Relaxed structures: Sb2S2Se

Hydrostatic pressure was applied to Sb2S2Se. The atoms and the lattice relaxed at each pressure.

Sb2S2Se (R-3m), relaxed in r2SCAN+D3(BJ) (our DFT code):
{"group": "R-3m", "cell": {"a": 3.934, "c": 28.208}, "sites": [["S", "6c", 0, 0, 0.2156], ["Sb", "6c", 0, 0, 0.4014], ["Se", "3a", 0, 0, 0]]}

Sb2S2Se (R-3m), relaxed in optPBE-vdW (VASP):
{"group": "R-3m", "cell": {"a": 4.005, "c": 28.703}, "sites": [["S", "6c", 0, 0, 0.2158], ["Sb", "6c", 0, 0, 0.4014], ["Se", "3a", 0, 0, 0]]}

Sb2S2Se (R-3m), relaxed in HSE06+D3(BJ) (our DFT code):
{"group": "R-3m", "cell": {"a": 3.882, "c": 27.425}, "sites": [["S", "6c", 0, 0, 0.2132], ["Sb", "6c", 0, 0, 0.4026], ["Se", "3a", 0, 0, 0]]}

Sb2S2Se (R-3m), at 1.5 GPa, relaxed in r2SCAN+D3(BJ) (our DFT code):
{"group": "R-3m", "cell": {"a": 3.907, "c": 27.519}, "sites": [["S", "6c", 0, 0, 0.2129], ["Sb", "6c", 0, 0, 0.4027], ["Se", "3a", 0, 0, 0]]}

Sb2S2Se (R-3m), at 1.5 GPa, relaxed in rVV10 (our DFT code):
{"group": "R-3m", "cell": {"a": 3.996, "c": 27.423}, "sites": [["S", "6c", 0, 0, 0.2105], ["Sb", "6c", 0, 0, 0.4044], ["Se", "3a", 0, 0, 0]]}

Sb2S2Se (R-3m), at 1.5 GPa, relaxed in optPBE-vdW (VASP):
{"group": "R-3m", "cell": {"a": 3.975, "c": 27.847}, "sites": [["S", "6c", 0, 0, 0.2126], ["Sb", "6c", 0, 0, 0.403], ["Se", "3a", 0, 0, 0]]}

Sb2S2Se (R-3m), at 1.5 GPa, relaxed in LDA (Quantum ESPRESSO):
{"group": "R-3m", "cell": {"a": 3.874, "c": 26.427}, "sites": [["S", "6c", 0, 0, 0.2083], ["Sb", "6c", 0, 0, 0.4046], ["Se", "3a", 0, 0, 0]]}

Sb2S2Se (R-3m), at 1.5 GPa, relaxed in r2SCAN+rVV10 (our DFT code):
{"group": "R-3m", "cell": {"a": 3.911, "c": 27.558}, "sites": [["S", "6c", 0, 0, 0.2129], ["Sb", "6c", 0, 0, 0.4027], ["Se", "3a", 0, 0, 0]]}

Sb2S2Se (R-3m), at 1.5 GPa, relaxed in HSE06+D3(BJ) (our DFT code):
{"group": "R-3m", "cell": {"a": 3.856, "c": 26.921}, "sites": [["S", "6c", 0, 0, 0.2112], ["Sb", "6c", 0, 0, 0.4035], ["Se", "3a", 0, 0, 0]]}

Sb2S2Se (R-3m), at 3 GPa, relaxed in r2SCAN+D3(BJ) (our DFT code):
{"group": "R-3m", "cell": {"a": 3.883, "c": 27.074}, "sites": [["S", "6c", 0, 0, 0.2112], ["Sb", "6c", 0, 0, 0.4035], ["Se", "3a", 0, 0, 0]]}

Sb2S2Se (R-3m), at 3 GPa, relaxed in rVV10 (our DFT code):
{"group": "R-3m", "cell": {"a": 3.969, "c": 27.03}, "sites": [["S", "6c", 0, 0, 0.2091], ["Sb", "6c", 0, 0, 0.405], ["Se", "3a", 0, 0, 0]]}

Sb2S2Se (R-3m), at 3 GPa, relaxed in optPBE-vdW (VASP):
{"group": "R-3m", "cell": {"a": 3.948, "c": 27.328}, "sites": [["S", "6c", 0, 0, 0.2106], ["Sb", "6c", 0, 0, 0.4039], ["Se", "3a", 0, 0, 0]]}

Sb2S2Se (R-3m), at 3 GPa, relaxed in r2SCAN+rVV10 (our DFT code):
{"group": "R-3m", "cell": {"a": 3.887, "c": 27.114}, "sites": [["S", "6c", 0, 0, 0.2112], ["Sb", "6c", 0, 0, 0.4035], ["Se", "3a", 0, 0, 0]]}

Sb2S2Se (R-3m), at 3 GPa, relaxed in HSE06+D3(BJ) (our DFT code):
{"group": "R-3m", "cell": {"a": 3.833, "c": 26.568}, "sites": [["S", "6c", 0, 0, 0.2097], ["Sb", "6c", 0, 0, 0.4041], ["Se", "3a", 0, 0, 0]]}

Sb2S2Se (R-3m), at 4.5 GPa, relaxed in r2SCAN+D3(BJ) (our DFT code):
{"group": "R-3m", "cell": {"a": 3.86, "c": 26.742}, "sites": [["S", "6c", 0, 0, 0.2099], ["Sb", "6c", 0, 0, 0.404], ["Se", "3a", 0, 0, 0]]}

Sb2S2Se (R-3m), at 4.5 GPa, relaxed in rVV10 (our DFT code):
{"group": "R-3m", "cell": {"a": 3.944, "c": 26.725}, "sites": [["S", "6c", 0, 0, 0.208], ["Sb", "6c", 0, 0, 0.4053], ["Se", "3a", 0, 0, 0]]}

Sb2S2Se (R-3m), at 4.5 GPa, relaxed in optPBE-vdW (VASP):
{"group": "R-3m", "cell": {"a": 3.923, "c": 26.956}, "sites": [["S", "6c", 0, 0, 0.2092], ["Sb", "6c", 0, 0, 0.4045], ["Se", "3a", 0, 0, 0]]}

Sb2S2Se (R-3m), at 4.5 GPa, relaxed in LDA (Quantum ESPRESSO):
{"group": "R-3m", "cell": {"a": 3.827, "c": 25.905}, "sites": [["S", "6c", 0, 0, 0.206], ["Sb", "6c", 0, 0, 0.4055], ["Se", "3a", 0, 0, 0]]}

Sb2S2Se (R-3m), at 4.5 GPa, relaxed in r2SCAN+rVV10 (our DFT code):
{"group": "R-3m", "cell": {"a": 3.865, "c": 26.782}, "sites": [["S", "6c", 0, 0, 0.2099], ["Sb", "6c", 0, 0, 0.404], ["Se", "3a", 0, 0, 0]]}

Sb2S2Se (R-3m), at 4.5 GPa, relaxed in HSE06+D3(BJ) (our DFT code):
{"group": "R-3m", "cell": {"a": 3.81, "c": 26.288}, "sites": [["S", "6c", 0, 0, 0.2086], ["Sb", "6c", 0, 0, 0.4046], ["Se", "3a", 0, 0, 0]]}
